Relaxed structures: K2PtCl6

In K2PtCl6, every K atom was replaced by Li, Rb or Ag. Each began in the structure of K2PtCl6, and the atoms and the lattice relaxed within its symmetry.

K2PtCl6 (Fm-3m), relaxed in WC (SIESTA):
{"group": "Fm-3m", "cell": {"a": 9.701}, "sites": [["Cl", "24e", 0, 0, 0.2405], ["K", "8c", 0.25, 0.25, 0.25], ["Pt", "4a", 0, 0, 0]]}

Li2PtCl6 (Fm-3m), unstable to distortion according to a learned potential, relaxed in WC (SIESTA):
{"group": "Fm-3m", "cell": {"a": 9.363}, "sites": [["Cl", "24e", 0, 0, 0.2473], ["Li", "8c", 0.25, 0.25, 0.25], ["Pt", "4a", 0, 0, 0]]}

Rb2PtCl6 (Fm-3m), relaxed in WC (SIESTA):
{"group": "Fm-3m", "cell": {"a": 9.858}, "sites": [["Cl", "24e", 0, 0, 0.237], ["Pt", "4a", 0, 0, 0], ["Rb", "8c", 0.25, 0.25, 0.25]]}

Ag2PtCl6 (Fm-3m), unstable to distortion according to a learned potential, relaxed in PBEsol (VASP):
{"group": "Fm-3m", "cell": {"a": 9.26}, "sites": [["Ag", "8c", 0.25, 0.25, 0.25], ["Cl", "24e", 0, 0, 0.2472], ["Pt", "4a", 0, 0, 0]]}

Ag2PtCl6 (Fm-3m), unstable to distortion according to a learned potential, relaxed in WC (SIESTA):
{"group": "Fm-3m", "cell": {"a": 9.249}, "sites": [["Ag", "8c", 0.25, 0.25, 0.25], ["Cl", "24e", 0, 0, 0.2491], ["Pt", "4a", 0, 0, 0]]}

Ag2PtCl6 (Fm-3m), held on the lattice of K2PtCl6, relaxed in r2SCAN (VASP):
{"group": "Fm-3m", "cell": {"a": 9.784}, "sites": [["Ag", "8c", 0.25, 0.25, 0.25], ["Cl", "24e", 0, 0, 0.2377], ["Pt", "4a", 0, 0, 0]]}

Ag2PtCl6 (Fm-3m), held on the lattice of K2PtCl6, relaxed in PBEsol (VASP):
{"group": "Fm-3m", "cell": {"a": 9.715}, "sites": [["Ag", "8c", 0.25, 0.25, 0.25], ["Cl", "24e", 0, 0, 0.2377], ["Pt", "4a", 0, 0, 0]]}

Ag2PtCl6 (Fm-3m), held on the lattice of K2PtCl6, relaxed in WC (SIESTA):
{"group": "Fm-3m", "cell": {"a": 9.701}, "sites": [["Ag", "8c", 0.25, 0.25, 0.25], ["Cl", "24e", 0, 0, 0.2399], ["Pt", "4a", 0, 0, 0]]}
